Relaxed structures: Cs2PbSnBr6

Biaxial strain was applied to Cs2PbSnBr6 in the (110) plane. Positive strain is tensile. The atoms and the rest of the lattice relaxed, so that the only stress is the imposed one.

Cs2PbSnBr6 (P4/mmm), -2.4% biaxial strain in the (110) plane, relaxed in PBE (Quantum ESPRESSO):
{"group": "Cmmm", "cell": {"a": 8.229, "b": 8.62, "c": 11.63}, "sites": [["Br", "4e", 0.25, 0.25, 0], ["Br", "4f", 0.25, 0.25, 0.5], ["Br", "4l", 0, 0.5, 0.253], ["Cs", "4k", 0, 0, 0.2533], ["Pb", "2b", 0, 0.5, 0], ["Sn", "2c", 0, 0.5, 0.5]]}

Cs2PbSnBr6 (P4/mmm), -1.2% biaxial strain in the (110) plane, relaxed in PBE (Quantum ESPRESSO):
{"group": "Cmmm", "cell": {"a": 8.33, "b": 8.525, "c": 11.773}, "sites": [["Br", "4e", 0.25, 0.25, 0], ["Br", "4f", 0.25, 0.25, 0.5], ["Br", "4l", 0, 0.5, 0.2531], ["Cs", "4k", 0, 0, 0.2534], ["Pb", "2b", 0, 0.5, 0], ["Sn", "2c", 0, 0.5, 0.5]]}

Cs2PbSnBr6 (P4/mmm), +1.2% biaxial strain in the (110) plane, relaxed in PBE (Quantum ESPRESSO):
{"group": "Cmmm", "cell": {"a": 8.338, "b": 8.532, "c": 12.059}, "sites": [["Br", "4e", 0.25, 0.25, 0], ["Br", "4f", 0.25, 0.25, 0.5], ["Br", "4l", 0, 0.5, 0.2533], ["Cs", "4k", 0, 0, 0.254], ["Pb", "2b", 0, 0.5, 0], ["Sn", "2c", 0, 0.5, 0.5]]}

Cs2PbSnBr6 (P4/mmm), +2.4% biaxial strain in the (110) plane, relaxed in PBE (Quantum ESPRESSO):
{"group": "Cmmm", "cell": {"a": 8.247, "b": 8.633, "c": 12.202}, "sites": [["Br", "4e", 0.25, 0.25, 0], ["Br", "4f", 0.25, 0.25, 0.5], ["Br", "4l", 0, 0.5, 0.2534], ["Cs", "4k", 0, 0, 0.2543], ["Pb", "2b", 0, 0.5, 0], ["Sn", "2c", 0, 0.5, 0.5]]}

Cs2PbSnBr6 (P4/mmm), +2.4% biaxial strain in the (110) plane, other dimensions held, relaxed in PBE (Quantum ESPRESSO):
{"group": "Cmmm", "cell": {"a": 8.431, "b": 8.633, "c": 12.202}, "sites": [["Br", "4e", 0.25, 0.25, 0], ["Br", "4f", 0.25, 0.25, 0.5], ["Br", "4l", 0, 0.5, 0.2535], ["Cs", "4k", 0, 0, 0.2547], ["Pb", "2b", 0, 0.5, 0], ["Sn", "2c", 0, 0.5, 0.5]]}
